Relaxed structures: InP3

In InP3, every In atom was replaced by Zn or Sn. Each began in the structure of InP3, and the atoms and the lattice relaxed within its symmetry.

ZnP3 (R-3m), unstable to distortion according to a learned potential, relaxed in r2SCAN (VASP):
{"group": "R-3m", "cell": {"a": 7.111, "c": 9.442}, "sites": [["P", "18h", 0.0245, 0.5123, 0.724], ["Zn", "6c", 0, 0, 0.2697]]}

ZnP3 (R-3m), unstable to distortion according to a learned potential, relaxed in PBE (VASP):
{"group": "R-3m", "cell": {"a": 7.124, "c": 9.47}, "sites": [["P", "18h", 0.0255, 0.5127, 0.7266], ["Zn", "6c", 0, 0, 0.269]]}

SnP3 (R-3m), relaxed in r2SCAN (VASP):
{"group": "R-3m", "cell": {"a": 7.396, "c": 10.761}, "sites": [["P", "18h", 0.0274, 0.5137, 0.7146], ["Sn", "6c", 0, 0, 0.2546]]}
